Relaxed structures: Si3N4

One point defect at a time was put into Si3N4: H interstitial; Li interstitial. The perfect cell has 28 atoms. Its lattice was held, and the atoms relaxed.

A neutral Li interstitial in Si3N4 (I-43d), 28-atom cell, relaxed in r2SCAN (VASP):
29
Lattice="0 6.4417 0 6.4417 0 0 0 0 -6.4417" pbc="T T T"
Si 4.83 0.786 -6.427
N 3.002 3.373 -6.214
N 3.458 6.177 -6.21
Si 6.399 5.105 -5.546
N 1.421 1.337 -5.029
N 5.02 1.794 -5.01
Si 3.951 3.165 -4.804
Li 6.281 3.165 -4.804
Si 2.462 6.386 -4.804
N 5.02 4.537 -4.597
N 1.421 4.994 -4.578
Si 6.399 1.225 -4.061
N 3.458 0.154 -3.397
N 3.002 2.958 -3.393
Si 1.599 3.948 -3.166
Si 4.83 5.544 -3.18
N 0.215 2.878 -3.002
N 6.242 0.044 -2.889
Si 3.247 1.563 -2.391
N 4.63 4.549 -1.782
N 1.849 4.973 -1.78
Si 5.67 3.165 -1.583
Si 0.88 6.386 -1.583
N 1.849 1.357 -1.385
N 4.63 1.782 -1.383
Si 3.247 4.768 -0.775
N 6.242 6.287 -0.276
N 0.215 3.452 -0.163
Si 1.599 2.383 0
